Relaxed structures: SnCdSSe

Sheets with different numbers of (0001) layers were taken from layered SnCdSSe, stacked as in the bulk. Indices refer to the conventional cell of the ordered crystal (R3m). Each sheet stands free in vacuum, and its atoms and in-plane lattice relaxed.

SnCdSSe (R3m), relaxed in rVV10:
{"group": "R3m", "cell": {"a": 4.166, "c": 23.903}, "sites": [["Cd", "3a", 0, 0, 0.9843], ["S", "3a", 0, 0, 0.6241], ["Se", "3a", 0, 0, 0.8378], ["Sn", "3a", 0, 0, 0.1116]]}

A sheet of SnCdSSe (R3m), 1 layer, unstable to distortion according to a learned potential, relaxed in rVV10:
4
Lattice="4.1768 0 0 -2.0884 3.6172 0 0 0 18.1067" pbc="T T F"
S 2.088 1.206 6.558
Cd 0 0 7.065
Sn 0 0 10.185
Se 2.088 1.206 11.624

A sheet of SnCdSSe (R3m), 2 layers, relaxed in rVV10:
8
Lattice="4.196 0 0 -2.098 3.6338 0 0 0 26.0745" pbc="T T F"
S 2.098 1.211 6.589
Cd 0 0 7.072
Sn 0 0 10.19
Se 2.098 1.211 11.612
S 0 2.423 14.552
Cd 2.098 1.211 15.027
Sn 2.098 1.211 18.134
Se 0 2.423 19.559

A sheet of SnCdSSe (R3m), 3 layers, relaxed in rVV10:
12
Lattice="4.2034 0 0 -2.1017 3.6403 0 0 0 34.0423" pbc="T T F"
S 2.102 1.213 6.635
Cd 0 0 7.107
Sn 0 0 10.226
Se 2.102 1.213 11.644
S 0 2.427 14.576
Cd 2.102 1.213 15.04
Sn 2.102 1.213 18.142
Se 0 2.427 19.556
S 0 0 22.49
Cd 0 2.427 22.953
Sn 0 2.427 26.061
Se 0 0 27.481
